Na2CaFeF7 (Ima2)

The starting structure is that of Na2MgAlF7 (Ima2), with Al replaced by Fe, and Mg replaced by Ca.

VASP relaxed the atoms and the lattice in PBE+U, with PBE PAW potentials (F, Na_pv, Ca_pv, Fe_pv), a 520 eV cutoff, Gaussian smearing of 0.05 eV, U = 5.3 eV on Fe d and 4×4×4 k-points along the computed cell's own vectors. r2SCAN was run once at that geometry, with no U, from the same starting spins. The spins are collinear and spin–orbit coupling is left out, so no moment has an orbital part. An atom's moment is the part within a sphere round it, so the atoms' moments needn't add up to the cell's. In a test, such moments on V to Ni lay typically 0.2 to 0.4 μB from measured ordered moments. In a test, a search of spin orders like the one below ended with antiparallel spins for three in four known antiferromagnets, and with parallel ones for seven in eight ferromagnets.

Computing times, on virtual CPUs of a shared Intel Xeon server
Method | k-points | Work | Runs | Total CPU time
PBE+U (VASP) | 4×4×4 | 1 cell of 22 atoms, relaxed | 3 | 2.7 h
r2SCAN (VASP) | 4×4×4 | 1 cell of 22 atoms, fixed geometry | 1 | 2.1 h
A total includes any relaxation, mostly from another method's geometry, and further runs for band edges, spin states, other properties or references, whose cells and meshes can differ.

A machine-learned potential finds that the relaxed structure, once disturbed, distorts and gains about 21 meV per atom or more. The atoms moved far, or the cell changed much in shape, as it relaxed. So its bonds may not be those of the starting structure. The PBE+U formation energy is against the pure elements, each relaxed by the same method but with no U on Fe. It includes the fitted corrections of Wang et al. (2021) that the Materials Project uses: −0.462 eV for each F and −2.256 eV for each Fe. In a test on known compounds, such values lay typically 0.05 eV per atom from measured enthalpies, and over 0.18 in one case of ten. It doesn't show whether the crystal is stable against other compounds.

The crystal is orthorhombic (Ima2). Its 22-atom cell in JSON:
{"lattice_angstrom": [[-5.6106, 3.8271, 3.9604], [5.6106, -3.8271, 3.9604], [5.6106, 3.8271, -3.9604]], "species": ["F", "F", "F", "F", "F", "F", "F", "F", "F", "F", "F", "F", "F", "F", "Na", "Na", "Na", "Na", "Ca", "Ca", "Fe", "Fe"], "fractional": [[0.5244, 0.956, 0.3331], [0.623, 0.1914, 0.6669], [0.623, 0.456, 0.9316], [0.5244, 0.6914, 0.0684], [0.1616, 0.6036, 0.3354], [0.2682, 0.8262, 0.6646], [0.2682, 0.1036, 0.942], [0.1616, 0.3262, 0.058], [0.9954, 0.6422, 0.8532], [0.7889, 0.1422, 0.1468], [0.6304, 0.4581, 0.3053], [0.1528, 0.3252, 0.6947], [0.1528, 0.9581, 0.3277], [0.6304, 0.8252, 0.6723], [0.9357, 0.0099, 0.4257], [0.5842, 0.5099, 0.5743], [0.9676, 0.9676, 0.0], [0.9676, 0.4676, 0.5], [0.8991, 0.3946, 0.0045], [0.3901, 0.8946, 0.9955], [0.4002, 0.4002, 0.0], [0.4002, 0.9002, 0.5]]}

Spin moments in μB, in the same order of atoms:
PBE+U: 0.08 0.08 0.08 0.08 0.07 0.07 0.07 0.07 0.00 0.00 0.08 0.08 0.08 0.08 0.00 0.00 0.00 0.00 0.02 0.02 4.44 4.44
r2SCAN: 0.10 0.10 0.10 0.10 0.09 0.09 0.09 0.09 0.00 0.00 0.10 0.10 0.10 0.10 0.00 0.00 0.00 0.00 0.02 0.02 4.30 4.30

Property | Method and value
Net spin moment of the 22-atom cell | PBE+U gives 10.00 μB, r2SCAN gives 10.00 μB
Formation energy | PBE+U gives −3.209 eV/atom
Volume | PBE+U gives 15.46 Å³ per atom

In PBE+U the state given has parallel spins, and a gap at the computed k-points. Its spins started with sizes of 5 μB on Fe. The crystal was first relaxed from a start with parallel spins, and one other pattern of signs was then tried at that geometry. The first state is the one given. The other had antiparallel spins that cancel, and lay within 1 meV per atom of Fe of it, above or below. So small a difference leaves the true order open. The relaxation kept the symmetry of the atoms and their starting spins. Any distortions of under 0.02 Å were then averaged out.